Relaxed structures: BiVO4

Biaxial strain was applied to BiVO4 in the (001) plane. Positive strain is tensile. The atoms and the rest of the lattice relaxed, so that the only stress is the imposed one.

BiVO4 (I41/a), relaxed in r2SCAN+SOC:
{"group": "I4_1/a", "origin": 2, "cell": {"a": 5.123, "c": 11.639}, "sites": [["Bi", "4b", 0, 0.25, 0.625], ["O", "16f", 0.1395, 0.4986, 0.2037], ["V", "4a", 0, 0.25, 0.125]]}

BiVO4 (I41/a), -0.8% biaxial strain in the (001) plane, relaxed in HSE06:
{"group": "I4_1/a", "origin": 2, "cell": {"a": 5.069, "c": 11.738}, "sites": [["Bi", "4a", 0, 0.25, 0.125], ["O", "16f", 0.1378, 0.4994, 0.7026], ["V", "4b", 0, 0.25, 0.625]]}

BiVO4 (I41/a), -0.8% biaxial strain in the (001) plane, relaxed in PBEsol:
{"group": "I4_1/a", "origin": 2, "cell": {"a": 5.067, "c": 11.68}, "sites": [["Bi", "4a", 0, 0.25, 0.125], ["O", "16f", 0.1398, 0.4994, 0.296], ["V", "4b", 0, 0.25, 0.625]]}

BiVO4 (I41/a), -0.8% biaxial strain in the (001) plane, relaxed in r2SCAN:
{"group": "I4_1/a", "origin": 2, "cell": {"a": 5.08, "c": 11.725}, "sites": [["Bi", "4b", 0, 0.25, 0.625], ["O", "16f", 0.1394, 0, 0.2035], ["V", "4a", 0, 0.25, 0.125]]}

BiVO4 (I41/a), -0.8% biaxial strain in the (001) plane, relaxed in r2SCAN+SOC:
{"group": "I4_1/a", "origin": 2, "cell": {"a": 5.082, "c": 11.745}, "sites": [["Bi", "4b", 0, 0.25, 0.625], ["O", "16f", 0.1398, 0.4996, 0.2034], ["V", "4a", 0, 0.25, 0.125]]}

BiVO4 (I41/a), +0.8% biaxial strain in the (001) plane, relaxed in HSE06:
{"group": "I4_1/a", "origin": 2, "cell": {"a": 5.15, "c": 11.534}, "sites": [["Bi", "4b", 0, 0.25, 0.625], ["O", "16f", 0.1366, 0.4974, 0.2032], ["V", "4a", 0, 0.25, 0.125]]}

BiVO4 (I41/a), +0.8% biaxial strain in the (001) plane, relaxed in PBEsol:
{"group": "I4_1/a", "origin": 2, "cell": {"a": 5.148, "c": 11.476}, "sites": [["Bi", "4a", 0, 0.25, 0.125], ["O", "16f", 0.1394, 0.0016, 0.7044], ["V", "4b", 0, 0.25, 0.625]]}

BiVO4 (I41/a), +0.8% biaxial strain in the (001) plane, relaxed in r2SCAN:
{"group": "I4_1/a", "origin": 2, "cell": {"a": 5.162, "c": 11.521}, "sites": [["Bi", "4b", 0, 0.25, 0.625], ["O", "16f", 0.1385, 0.4979, 0.204], ["V", "4a", 0, 0.25, 0.125]]}

BiVO4 (I41/a), +0.8% biaxial strain in the (001) plane, relaxed in r2SCAN+SOC:
{"group": "I4_1/a", "origin": 2, "cell": {"a": 5.164, "c": 11.537}, "sites": [["Bi", "4b", 0, 0.25, 0.625], ["O", "16f", 0.1389, 0.4976, 0.204], ["V", "4a", 0, 0.25, 0.125]]}

BiVO4 (I41/a), +1.6% biaxial strain in the (001) plane, relaxed in HSE06:
{"group": "I4_1/a", "origin": 2, "cell": {"a": 5.191, "c": 11.436}, "sites": [["Bi", "4b", 0, 0.25, 0.625], ["O", "16f", 0.1356, 0.0036, 0.2036], ["V", "4a", 0, 0.25, 0.125]]}

BiVO4 (I41/a), +1.6% biaxial strain in the (001) plane, relaxed in PBEsol:
{"group": "I4_1/a", "origin": 2, "cell": {"a": 5.189, "c": 11.379}, "sites": [["Bi", "4a", 0, 0.25, 0.125], ["O", "16f", 0.1388, 0.4973, 0.7047], ["V", "4b", 0, 0.25, 0.625]]}

BiVO4 (I41/a), +1.6% biaxial strain in the (001) plane, relaxed in r2SCAN:
{"group": "I4_1/a", "origin": 2, "cell": {"a": 5.203, "c": 11.424}, "sites": [["Bi", "4b", 0, 0.25, 0.625], ["O", "16f", 0.1377, 0.0031, 0.2044], ["V", "4a", 0, 0.25, 0.125]]}

BiVO4 (I41/a), +1.6% biaxial strain in the (001) plane, relaxed in r2SCAN+SOC:
{"group": "I4_1/a", "origin": 2, "cell": {"a": 5.205, "c": 11.439}, "sites": [["Bi", "4b", 0, 0.25, 0.625], ["O", "16f", 0.138, 0.0035, 0.2043], ["V", "4a", 0, 0.25, 0.125]]}

BiVO4 (I41/a), +1.6% biaxial strain in the (001) plane, other dimensions held, relaxed in HSE06:
{"group": "I4_1/a", "origin": 2, "cell": {"a": 5.191, "c": 11.634}, "sites": [["Bi", "4b", 0, 0.25, 0.625], ["O", "16f", 0.1351, 0.0031, 0.2025], ["V", "4a", 0, 0.25, 0.125]]}

BiVO4 (I41/a), +1.6% biaxial strain in the (001) plane, other dimensions held, relaxed in PBEsol:
{"group": "I4_1/a", "origin": 2, "cell": {"a": 5.189, "c": 11.576}, "sites": [["Bi", "4a", 0, 0.25, 0.125], ["O", "16f", 0.1376, 0.4981, 0.7037], ["V", "4b", 0, 0.25, 0.625]]}

BiVO4 (I41/a), +1.6% biaxial strain in the (001) plane, other dimensions held, relaxed in r2SCAN:
{"group": "I4_1/a", "origin": 2, "cell": {"a": 5.203, "c": 11.622}, "sites": [["Bi", "4b", 0, 0.25, 0.625], ["O", "16f", 0.1369, 0.0024, 0.2033], ["V", "4a", 0, 0.25, 0.125]]}

BiVO4 (I41/a), +1.6% biaxial strain in the (001) plane, other dimensions held, relaxed in r2SCAN+SOC:
{"group": "I4_1/a", "origin": 2, "cell": {"a": 5.205, "c": 11.639}, "sites": [["Bi", "4b", 0, 0.25, 0.625], ["O", "16f", 0.1372, 0.0028, 0.2033], ["V", "4a", 0, 0.25, 0.125]]}
